Computed properties of AgIn2N (P4/mmm)

This crystal was derived from AgCu2N (P4/mmm; itself made from Cu3N by substitution) by replacing Cu by In.

PBEsol: plane-wave DFT (VASP), gave the structure
PET-OMat-S: machine-learned potential, relaxed for itself
LAK: meta-GGA DFT (VASP), at the PBEsol geometry

Computing times, on virtual CPUs of a shared server
Method | k-points | One run
PBEsol (VASP) | 9×9×8 | 71 s on 1 CPU
LAK (VASP) | 9×9×8 | 5.5 min on 2 CPUs
PET-OMat-S | n/a | under 1 s on 1 CPU
One run is the wall time to compute the 4-atom cell from scratch, at fixed geometry with those k-points, plus any analysis of its bands, orbitals and charges, which differs between methods.

The cell's proportions changed by 33% as it relaxed. A machine-learned potential finds that this structure, once disturbed, distorts and gains at least 319 meV per atom. The density of states is a broadened average over interpolated bands, and can be 20% or more from the value at the Fermi level itself. The Fermi velocity is from interpolated bands, which at times puts it 10 to 20% too low.

The crystal is tetragonal (P4/mmm). Its primitive cell in JSON:
{"lattice_angstrom": [[4.7755, 0.0, 0.0], [0.0, 4.7755, 0.0], [0.0, 0.0, 4.1865]], "species": ["N", "In", "In", "Ag"], "fractional": [[0.0, 0.0, 0.0], [0.0, 0.5, 0.0], [0.5, 0.0, 0.0], [0.0, 0.0, 0.5]]}

At 0 K, PBEsol finds almost no stiffness against one strain. In PBEsol it is unstable against its elements.

Property | PBEsol | PET-OMat-S | LAK
Formation energy (eV/atom) | 0.709 | 0.681 | n/a
Volume per atom (Å³) | 23.87 | 25.43 | n/a
Density of states at E_F (states/eV per atom) | 0.35 | n/a | 0.36
Mean Fermi velocity (10⁵ m/s) | 4.1 | n/a | 4.6

It has no band gap in PBEsol, and the states at the Fermi level are mainly N p and In p. With 12×12×10 k-points in place of 9×9×8, PBEsol gives a mean Fermi velocity of 5.0 × 10⁵ m/s.